Computed properties of Sr8Ir4Co3Pt (R3m)

This crystal was modelled from Sr2IrNi (R3m) by replacing Ni by Pt, then replacing 75% of the Pt by Co in an ordered pattern.

How was it computed?
VASP relaxed the cell in PBEsol, with PBE PAW potentials (Co, Sr_sv, Ir, Pt), a 450 eV cutoff, Gaussian smearing of 0.1 eV. That geometry also served for r2SCAN (VASP). A copy was also relaxed with the machine-learned potential SevenNet-l3i5.

Computing times, on virtual CPUs of a shared Intel Xeon server
Method | k-points | One run
PBEsol (VASP) | 4×4×4 | not given
r2SCAN (VASP) | 4×4×4 | not given
SevenNet-l3i5 | n/a | under 1 s on 1 CPU
PBEsol+DMFT (w2dynamics) | 6×6×6 | 16 min on 16 CPUs
One run is the wall time to compute the 16-atom cell from scratch, at fixed geometry with those k-points, plus any analysis of its bands, orbitals and charges, which differs between methods. DMFT's k-points and times are for primitive cells, which can have fewer atoms, and one run covers its bands and all the iterations of its loop.

The density of states is a broadened average over interpolated bands, and can be 20% or more from the value at the Fermi level itself. The spins were started parallel, and another order may lie lower.

Where are the atoms?
The crystal is trigonal (R3m). Its primitive cell in POSCAR format:
Sr8Ir4Co3Pt
1.0
-4.1696 7.222 0
-4.1696 -7.222 0
0 4.8147 8.0631
Co Pt Sr Ir
3 1 8 4
Direct
0.4187 0.0863 0.7539
0.9137 0.0863 0.7539
0.9137 0.5813 0.7539
0.4153 0.5847 0.7541
0.9971 0.0029 0.0086
0.9995 0.5001 0.0006
0.4999 0.0005 0.0006
0.4999 0.5001 0.0006
0.6641 0.3359 0.5068
0.6641 0.8351 0.5068
0.1649 0.3359 0.5068
0.167 0.833 0.4989
0.749 0.251 0.753
0.769 0.7613 0.7536
0.2387 0.231 0.7536
0.2387 0.7613 0.7536

What is known of its stability?
At 0 K, SevenNet-l3i5 finds almost no stiffness against one strain.

What does the calculation predict?
Property | Method and value
Formation energy (eV/atom) | PBEsol gives −0.163, SevenNet-l3i5 gives −0.211
Spin moment per atom (μB) | PBEsol gives 0.29, r2SCAN gives 0.41
Volume per atom (Å³) | PBEsol gives 30.35, SevenNet-l3i5 gives 32.77
Density of states within 0.4 eV of E_F (states/eV per atom) | PBEsol gives 0.93, r2SCAN gives 0.65

It has no band gap in PBEsol. Dynamical mean-field theory (PBEsol+DMFT in w2dynamics; U = 7.3 eV and J = 0.88 eV on Co d) describes the paramagnet at 600 K. Such results depend on U and J. The paramagnet is a metal whose quasiparticles are damped, so its mass enhancement is rough. It has a mass enhancement of 2.3 and unscreened d moments of up to 1.0 μB.